Relaxed structures: Sc2TeSe

Films of Sc2TeSe were cut with (10-10) or (11-20) faces. Each has the bulk's composition, and bare surfaces. Indices refer to the conventional cell of the ordered crystal (R-3m). The in-plane lattice was held at the bulk's, and all atoms relaxed.

The (10-10) surface of Sc2TeSe (R-3m), 11.4 Å film, relaxed in r2SCAN:
40
Lattice="19.7849 0 0 0 4.0002 0 0 0 23.2432" pbc="T T F"
Te 8.793 2 5.526
Se 16.515 2 6.511
Sc 2.151 2 6.949
Sc 11.284 2 6.88
Se 3.763 0 7.341
Te 13.294 0 7.254
Sc 8.75 0 7.595
Sc 17.699 0 7.666
Te 19.715 2 8.625
Sc 14.926 2 8.702
Sc 4.697 2 8.909
Se 9.899 2 9.088
Sc 2.053 0 9.59
Te 6.716 0 9.706
Sc 11.567 0 9.688
Se 16.377 0 9.906
Sc 17.863 2 10.997
Se 3.205 2 11.11
Te 13.183 2 11.18
Sc 8.306 2 11.27
Sc 4.884 0 11.973
Te 0.007 0 12.063
Se 9.985 0 12.133
Sc 15.112 0 12.247
Se 16.598 2 13.337
Te 6.474 2 13.537
Sc 1.623 2 13.555
Sc 11.137 2 13.653
Se 3.291 0 14.155
Sc 8.493 0 14.334
Sc 18.049 0 14.542
Te 13.26 0 14.618
Sc 4.44 2 15.648
Sc 15.276 2 15.578
Se 9.427 2 15.902
Te 19.681 2 15.989
Sc 11.039 0 16.294
Sc 1.906 0 16.363
Se 16.46 0 16.733
Te 4.397 0 17.717

The (10-10) surface of Sc2TeSe (R-3m), 11.4 Å film, relaxed in PBEsol:
40
Lattice="19.5797 0 0 0 3.9429 0 0 0 23.2432" pbc="T T F"
Te 8.728 1.971 5.579
Se 16.315 1.971 6.564
Sc 11.192 1.971 6.931
Sc 2.106 1.971 6.998
Te 13.19 0 7.284
Se 3.707 0 7.436
Sc 8.666 0 7.654
Sc 17.509 0 7.716
Te 19.506 1.971 8.684
Sc 14.748 1.971 8.765
Sc 4.659 1.971 8.967
Se 9.808 1.971 9.113
Sc 2.01 0 9.64
Te 6.657 0 9.736
Sc 11.478 0 9.705
Se 16.197 0 9.928
Sc 17.674 1.971 11.002
Se 3.146 1.971 11.129
Te 13.034 1.971 11.221
Sc 8.232 1.971 11.274
Te 0.019 0 12.022
Sc 4.822 0 11.969
Se 9.908 0 12.115
Sc 14.958 0 12.242
Se 16.436 1.971 13.315
Sc 1.575 1.971 13.538
Te 6.397 1.971 13.508
Sc 11.043 1.971 13.603
Se 3.245 0 14.13
Sc 8.395 0 14.276
Sc 17.885 0 14.478
Te 13.127 0 14.56
Sc 15.124 1.971 15.527
Sc 4.388 1.971 15.589
Se 9.346 1.971 15.808
Te 19.443 1.971 15.959
Sc 10.947 0 16.245
Sc 1.861 0 16.312
Se 16.318 0 16.68
Te 4.325 0 17.664

The (11-20) surface of Sc2TeSe (R-3m), 13.8 Å film, relaxed in r2SCAN:
28
Lattice="6.9877 -0.0091 0 -2.2814 6.5421 0 0 0 24.8279" pbc="T T F"
Te -1.141 3.271 6.193
Se 3.494 -0.005 6.38
Sc 1.411 1.797 6.687
Sc 3.295 4.736 6.687
Sc 4.47 1.643 8.314
Sc 0.236 4.89 8.314
Te 0 0 8.381
Se 2.353 3.267 8.554
Se 3.494 -0.005 10.343
Sc 1.39 1.686 10.379
Te -1.141 3.271 10.442
Sc 3.316 4.847 10.379
Te 0 0 12.414
Sc 4.426 1.478 12.414
Se 2.353 3.267 12.414
Sc 0.28 5.055 12.414
Sc 1.39 1.686 14.449
Te -1.141 3.271 14.386
Sc 3.316 4.847 14.449
Se 3.494 -0.005 14.485
Se 2.353 3.267 16.274
Te 0 0 16.447
Sc 4.47 1.643 16.514
Sc 0.236 4.89 16.514
Sc 1.411 1.797 18.14
Sc 3.295 4.736 18.14
Se 3.494 -0.005 18.448
Te -1.141 3.271 18.635

The (11-20) surface of Sc2TeSe (R-3m), 13.8 Å film, relaxed in PBEsol:
28
Lattice="6.9122 -0.0004 0 -2.2487 6.4484 0 0 0 24.8279" pbc="T T F"
Te -1.124 3.224 6.285
Se 3.456 0 6.437
Sc 1.38 1.731 6.776
Sc 3.284 4.717 6.776
Sc 4.427 1.611 8.385
Sc 0.237 4.837 8.385
Te 0 0 8.482
Se 2.332 3.224 8.583
Se 3.456 0 10.378
Sc 1.383 1.678 10.417
Sc 3.28 4.77 10.417
Te -1.124 3.224 10.474
Te 0 0 12.414
Sc 4.378 1.479 12.414
Se 2.332 3.224 12.414
Sc 0.285 4.969 12.414
Se 3.456 0 14.45
Sc 1.383 1.678 14.411
Te -1.124 3.224 14.354
Sc 3.28 4.77 14.411
Se 2.332 3.224 16.244
Te 0 0 16.346
Sc 4.427 1.611 16.442
Sc 0.237 4.837 16.442
Sc 1.38 1.731 18.052
Sc 3.284 4.717 18.052
Se 3.456 0 18.391
Te -1.124 3.224 18.543
